Crystal record: HfSn3S8 (P2)

This crystal was derived from SnO2 (Pbcn) by replacing O by S, then replacing 25% of the Sn by Hf in an ordered pattern.

Our DFT code relaxed the cell in r2SCAN, with our DFT code's soft PAW datasets, plane waves to 500 eV, Gaussian smearing of 0.02 eV. A copy was also relaxed with the hybrid HSE06 (VASP) and PBEsol (our DFT code).

Computing times, on virtual CPUs of a shared AMD EPYC server
Method | k-points | One run
r2SCAN (our DFT code) | 4×3×4 | 72 s on 1 CPU
PBEsol (our DFT code) | 4×3×4 | 59 s on 1 CPU
MS-B86bl (VASP) | 4×3×4 | not given
HSE06 (VASP) | 3×2×3 | not given
One run is the wall time to compute the 12-atom cell from scratch, at fixed geometry with those k-points, plus any analysis of its bands, orbitals and charges, which differs between methods. Semilocal runs correct the energies, forces and stresses of HSE06 (VASP) for a coarse k-mesh, and a single run's time leaves them out.

The formation energy's elemental references include the S8 molecule. The HSE06 k-mesh is coarse, which can put its gap about 0.1 eV off.

The crystal is monoclinic (P2). Its primitive cell in extended XYZ format, in Å:
12
Lattice="5.8111 0 0.0282 0 7.2143 0 0.0303 0 6.377" pbc="T T T"
S 1.407 0.764 0.447
S 4.401 6.492 5.943
S 1.519 2.824 3.695
S 4.397 4.33 2.766
S 4.337 2.824 5.899
S 1.429 4.33 0.451
S 4.42 0.764 2.77
S 1.456 6.492 3.651
Hf 0.023 1.058 4.783
Sn 0.008 6.145 1.594
Sn 2.913 2.56 1.608
Sn 2.928 4.702 4.797

Band gap (eV): r2SCAN gives 0.16, HSE06 gives 0.64, PBEsol gives 0.00
Formation energy (eV/atom): r2SCAN gives −0.683, HSE06 gives −0.560, PBEsol gives −0.582
Volume per atom (Å³): r2SCAN gives 22.28, HSE06 gives 21.99, PBEsol gives 21.93
Bulk modulus (GPa): PBEsol gives 75
Shear modulus (GPa): PBEsol gives 27
Debye temperature from elasticity (K): PBEsol gives 276

The r2SCAN gap is so narrow that the bands may be crossed or inverted.

At 0 K, r2SCAN finds no imaginary vibration at the zone centre. Its r2SCAN energy of mixing from SnS2 and HfS2 in the Pbcn structure is +5 meV/atom.